Monoclinic Au2Ga2SSe3 from first principles

This crystal was derived from Cu2Ga2SSe3 (C2) by replacing Cu by Au.

Our DFT code relaxed the cell in PBEsol, with our DFT code's soft PAW datasets, plane waves to 420 eV, Gaussian smearing of 0.02 eV. A copy was also relaxed with the hybrid HSE06 (VASP), the machine-learned potential SevenNet-0 and r2SCAN (our DFT code).

Computing times, on virtual CPUs of a shared AMD EPYC server
Method | k-points | One run
PBEsol (our DFT code) | 5×5×5 | 75 s on 1 CPU
r2SCAN (our DFT code) | 5×5×5 | 71 s on 1 CPU
HSEsol (our DFT code) | 3×3×3 | 1.8 min on 1 CPU
HSE06 (VASP) | 3×3×3 | not given
SevenNet-0 | n/a | under 1 s on 1 CPU
One run is the wall time to compute the 8-atom cell from scratch, at fixed geometry with those k-points, plus any analysis of its bands, orbitals and charges, which differs between methods. Semilocal runs correct the energies, forces and stresses of HSEsol (our DFT code) and HSE06 (VASP) for a coarse k-mesh, and a single run's time leaves them out.

The formation energy's elemental references include the S8 molecule. The HSE06 k-mesh is coarse, which can put its gap about 0.05 eV off. A review of the runs doubts the band gap, harmonic-mean electron mass and harmonic-mean hole mass from r2SCAN (our DFT code) and HSE06 (VASP), as this method may have relaxed the cell to another structure than the given one.

data_Au2Ga2SSe3
_symmetry_space_group_name_H-M 'C2'
_symmetry_Int_Tables_number 5
_cell_length_a 12.203
_cell_length_b 5.843
_cell_length_c 5.774
_cell_angle_alpha 90
_cell_angle_beta 117.6
_cell_angle_gamma 90
loop_
_atom_site_label
_atom_site_fract_x
_atom_site_fract_y
_atom_site_fract_z
S1 0 0.3009 0.5
Au1 0.3876 0.4793 0.2483
Ga1 0.127 0.4978 0.3611
Se1 0 0.7474 0
Se2 0.2322 0.2027 0.2438

Ga has 1 S at 2.35 and 3 Se at 2.43 to 2.44 Å.

Property | PBEsol | HSE06 | SevenNet-0 | r2SCAN
Band gap (eV) | 0.41 | 1.91 | n/a | 1.80
Formation energy (eV/atom) | −0.329 | −0.439 | −0.362 | −0.431
Volume per atom (Å³) | 22.80 | 23.85 | 24.24 | 23.98
Mean static permittivity | n/a | n/a | n/a | 11.4
Bulk modulus (GPa) | n/a | n/a | 45 | 32
Harmonic-mean electron mass (m_e) | 0.109 | 0.254 | n/a | 0.412
Harmonic-mean hole mass (m_e) | 0.21 | 0.51 | n/a | n/a

In PBEsol the gap is direct; the valence edge is mainly Se p and Au d. In GPAW, PBEsol gives a band gap of 0.31 eV.

At 0 K, PBEsol finds a vibration that is very soft or unstable, though r2SCAN finds no imaginary vibration at the zone centre.